Crystal record: CoAgCu (P3m1)

The starting structure is that of Cu (Fm-3m), with 1/3 of the Cu replaced by Ag and 1/3 of the Cu replaced by Co in one ordered arrangement.

The geometry is from PBEsol (Quantum ESPRESSO, 50 Ry cutoff) under symmetry constraints. Single-point runs followed with r2SCAN (VASP). Values from the machine-learned potential MACE-MPA-0 follow a separate relaxation.

Computing times, on virtual CPUs of a shared server
Method | k-points | One run
PBEsol (Quantum ESPRESSO) | 16×16×3 | 4.9 min on 8 CPUs
r2SCAN (VASP) | 16×16×3 | not given
MACE-MPA-0 | n/a | under 1 s on 1 CPU
One run is the wall time to compute the 6-atom cell from scratch, at fixed geometry with those k-points, plus any analysis of its bands, orbitals and charges, which differs between methods.

The density of states is a broadened average over interpolated bands, and can be 20% or more from the value at the Fermi level itself. Bulk CoAgCu was computed with one antiparallel order, which can lower its symmetry. At its relaxed geometry under PBEsol, the parallel order ends about 15 meV per magnetic atom higher, and no other order was tried.

The crystal is trigonal, P3m1 (No. 156), with a = 2.638 Å, c = 12.900 Å. Its sites are Co 1a (0, 0, 0.0077), 1a (0, 0, 0.5076); Cu 1c (2/3, 1/3, 0.1591), 1c (2/3, 1/3, 0.6590); Ag 1b (1/3, 2/3, 0.3334), 1b (1/3, 2/3, 0.8333).

Formation energy (eV/atom): PBEsol gives 0.299, MACE-MPA-0 gives 0.297
Volume per atom (Å³): PBEsol gives 12.96, MACE-MPA-0 gives 13.83
Bulk modulus (GPa): MACE-MPA-0 gives 123
Density of states within 0.4 eV of E_F (states/eV per atom): PBEsol gives 0.84, r2SCAN gives 0.53

It has no band gap in PBEsol, and the states at the Fermi level are mainly Co d.

At 0 K, MACE-MPA-0 finds no imaginary vibration at the zone centre. In PBEsol it is unstable against its elements.